Relaxed structures: Si2H2Cl4

Hydrostatic pressure was applied to Si2H2Cl4. The atoms and the lattice relaxed at each pressure.

Si2H2Cl4 (P21/c), relaxed in BLYP+D3(BJ) (SIESTA):
{"group": "P2_1/c", "cell": {"a": 7.002, "b": 6.282, "c": 8.051, "beta": 105.85}, "sites": [["Cl", "4e", 0.2127, 0.6464, 0.4793], ["Cl", "4e", 0.3753, 0.135, 0.655], ["H", "4e", 0.1593, 0.0551, 0.2935], ["Si", "4e", 0.1531, 0.5243, 0.9667]]}

Si2H2Cl4 (P21/c), at 1 GPa, relaxed in HSE06+D3 (VASP):
{"group": "P2_1/c", "cell": {"a": 6.994, "b": 6.364, "c": 8.253, "beta": 105.76}, "sites": [["Cl", "4e", 0.2123, 0.6598, 0.4868], ["Cl", "4e", 0.365, 0.1286, 0.6515], ["H", "4e", 0.1604, 0.0497, 0.3058], ["Si", "4e", 0.1532, 0.5258, 0.9724]]}

Si2H2Cl4 (P21/c), at 1 GPa, relaxed in rVV10 (our DFT code):
{"group": "P2_1/c", "cell": {"a": 6.912, "b": 6.216, "c": 7.984, "beta": 105.81}, "sites": [["Cl", "4e", 0.2148, 0.6479, 0.4814], ["Cl", "4e", 0.3753, 0.1336, 0.655], ["H", "4e", 0.161, 0.0538, 0.2952], ["Si", "4e", 0.1547, 0.525, 0.9682]]}

Si2H2Cl4 (P21/c), at 1 GPa, relaxed in r2SCAN+D3(BJ) (our DFT code):
{"group": "P2_1/c", "cell": {"a": 6.889, "b": 6.24, "c": 8.065, "beta": 105.75}, "sites": [["Cl", "4e", 0.2133, 0.652, 0.4825], ["Cl", "4e", 0.373, 0.1302, 0.6528], ["H", "4e", 0.1609, 0.0525, 0.2996], ["Si", "4e", 0.1547, 0.5259, 0.9699]]}

Si2H2Cl4 (P21/c), at 2 GPa, relaxed in HSE06+D3 (VASP):
{"group": "P2_1/c", "cell": {"a": 6.86, "b": 6.175, "c": 8.076, "beta": 105.8}, "sites": [["Cl", "4e", 0.214, 0.6501, 0.4828], ["Cl", "4e", 0.3725, 0.1299, 0.654], ["H", "4e", 0.1617, 0.0539, 0.3011], ["Si", "4e", 0.1551, 0.5261, 0.9706]]}

Si2H2Cl4 (P21/c), at 2 GPa, relaxed in r2SCAN+D3(BJ) (our DFT code):
{"group": "P2_1/c", "cell": {"a": 6.804, "b": 6.091, "c": 7.894, "beta": 105.81}, "sites": [["Cl", "4e", 0.2144, 0.6446, 0.4792], ["Cl", "4e", 0.3784, 0.1319, 0.6547], ["H", "4e", 0.161, 0.056, 0.2948], ["Si", "4e", 0.1557, 0.5258, 0.9682]]}

Si2H2Cl4 (P21/c), at 3 GPa, relaxed in HSE06+D3 (VASP):
{"group": "P2_1/c", "cell": {"a": 6.772, "b": 6.051, "c": 7.924, "beta": 105.83}, "sites": [["Cl", "4e", 0.2148, 0.6437, 0.4799], ["Cl", "4e", 0.3777, 0.1309, 0.6554], ["H", "4e", 0.1619, 0.0567, 0.2966], ["Si", "4e", 0.1562, 0.5262, 0.9689]]}

Si2H2Cl4 (P21/c), at 3 GPa, relaxed in rVV10 (our DFT code):
{"group": "P2_1/c", "cell": {"a": 6.774, "b": 5.994, "c": 7.725, "beta": 105.91}, "sites": [["Cl", "4e", 0.2157, 0.6368, 0.4762], ["Cl", "4e", 0.3839, 0.1357, 0.6578], ["H", "4e", 0.1615, 0.0594, 0.2877], ["Si", "4e", 0.1561, 0.5247, 0.9654]]}

Si2H2Cl4 (P21/c), at 3 GPa, relaxed in r2SCAN+D3(BJ) (our DFT code):
{"group": "P2_1/c", "cell": {"a": 6.742, "b": 5.985, "c": 7.767, "beta": 105.86}, "sites": [["Cl", "4e", 0.2149, 0.6392, 0.4768], ["Cl", "4e", 0.3825, 0.1328, 0.6561], ["H", "4e", 0.1613, 0.0588, 0.2912], ["Si", "4e", 0.1564, 0.5256, 0.9669]]}

Si2H2Cl4 (P21/c), at 4 GPa, relaxed in HSE06+D3 (VASP):
{"group": "P2_1/c", "cell": {"a": 6.706, "b": 5.956, "c": 7.801, "beta": 105.85}, "sites": [["Cl", "4e", 0.2152, 0.6386, 0.4776], ["Cl", "4e", 0.3818, 0.1315, 0.6565], ["H", "4e", 0.162, 0.0587, 0.2929], ["Si", "4e", 0.1569, 0.5263, 0.9676]]}

Si2H2Cl4 (P21/c), at 4 GPa, relaxed in r2SCAN+D3(BJ) (our DFT code):
{"group": "P2_1/c", "cell": {"a": 6.692, "b": 5.901, "c": 7.665, "beta": 105.89}, "sites": [["Cl", "4e", 0.2151, 0.6349, 0.4748], ["Cl", "4e", 0.3858, 0.1335, 0.6572], ["H", "4e", 0.1616, 0.0613, 0.2884], ["Si", "4e", 0.157, 0.5254, 0.9658]]}

Si2H2Cl4 (P21/c), at 4 GPa, relaxed in BLYP+D3(BJ) (SIESTA):
{"group": "P2_1/c", "cell": {"a": 6.744, "b": 5.906, "c": 7.539, "beta": 105.9}, "sites": [["Cl", "4e", 0.214, 0.6289, 0.4709], ["Cl", "4e", 0.39, 0.1392, 0.6599], ["H", "4e", 0.1614, 0.0648, 0.2793], ["Si", "4e", 0.1557, 0.523, 0.9615]]}
